Relaxed structures: KSrCO3F

In KSrCO3F, every K atom was replaced by Na or Rb. Each began in the structure of KSrCO3F, and the atoms and the lattice relaxed within its symmetry.

KSrCO3F (P-6m2), relaxed in MS2 (GPAW):
{"group": "P-6m2", "cell": {"a": 5.249, "c": 4.714}, "sites": [["C", "1b", 0, 0, 0.5], ["F", "1c", "1/3", "2/3", 0], ["K", "1e", "2/3", "1/3", 0], ["O", "3k", 0.2841, 0.142, 0.5], ["Sr", "1d", "1/3", "2/3", 0.5]]}

NaSrCO3F (P-6m2), unstable to distortion according to a learned potential, relaxed in PBEsol (VASP):
{"group": "P-6m2", "cell": {"a": 5.183, "c": 4.599}, "sites": [["C", "1b", 0, 0, 0.5], ["F", "1c", "1/3", "2/3", 0], ["Na", "1e", "2/3", "1/3", 0], ["O", "3k", 0.2895, 0.1448, 0.5], ["Sr", "1d", "1/3", "2/3", 0.5]]}

NaSrCO3F (P-6m2), unstable to distortion according to a learned potential, relaxed in MS2 (GPAW):
{"group": "P-6m2", "cell": {"a": 5.189, "c": 4.609}, "sites": [["C", "1b", 0, 0, 0.5], ["F", "1c", "1/3", "2/3", 0], ["Na", "1e", "2/3", "1/3", 0], ["O", "3k", 0.2877, 0.1438, 0.5], ["Sr", "1d", "1/3", "2/3", 0.5]]}

RbSrCO3F (P-6m2), relaxed in PBEsol (VASP):
{"group": "P-6m2", "cell": {"a": 5.278, "c": 4.769}, "sites": [["C", "1b", 0, 0, 0.5], ["F", "1c", "1/3", "2/3", 0], ["O", "3k", 0.2838, 0.1419, 0.5], ["Rb", "1e", "2/3", "1/3", 0], ["Sr", "1d", "1/3", "2/3", 0.5]]}

RbSrCO3F (P-6m2), relaxed in MS2 (GPAW):
{"group": "P-6m2", "cell": {"a": 5.295, "c": 4.8}, "sites": [["C", "1b", 0, 0, 0.5], ["F", "1c", "1/3", "2/3", 0], ["O", "3k", 0.2814, 0.1407, 0.5], ["Rb", "1e", "2/3", "1/3", 0], ["Sr", "1d", "1/3", "2/3", 0.5]]}

RbSrCO3F (P-6m2), held on the lattice of KSrCO3F, relaxed in r2SCAN (VASP):
{"group": "P-6m2", "cell": {"a": 5.252, "c": 4.716}, "sites": [["C", "1b", 0, 0, 0.5], ["F", "1c", "1/3", "2/3", 0], ["O", "3k", 0.2842, 0.1421, 0.5], ["Rb", "1e", "2/3", "1/3", 0], ["Sr", "1d", "1/3", "2/3", 0.5]]}

RbSrCO3F (P-6m2), held on the lattice of KSrCO3F, relaxed in PBEsol (VASP):
{"group": "P-6m2", "cell": {"a": 5.238, "c": 4.695}, "sites": [["C", "1b", 0, 0, 0.5], ["F", "1c", "1/3", "2/3", 0], ["O", "3k", 0.2857, 0.1429, 0.5], ["Rb", "1e", "2/3", "1/3", 0], ["Sr", "1d", "1/3", "2/3", 0.5]]}

RbSrCO3F (P-6m2), held on the lattice of KSrCO3F, relaxed in MS2 (GPAW):
{"group": "P-6m2", "cell": {"a": 5.249, "c": 4.714}, "sites": [["C", "1b", 0, 0, 0.5], ["F", "1c", "1/3", "2/3", 0], ["O", "3k", 0.2836, 0.1418, 0.5], ["Rb", "1e", "2/3", "1/3", 0], ["Sr", "1d", "1/3", "2/3", 0.5]]}
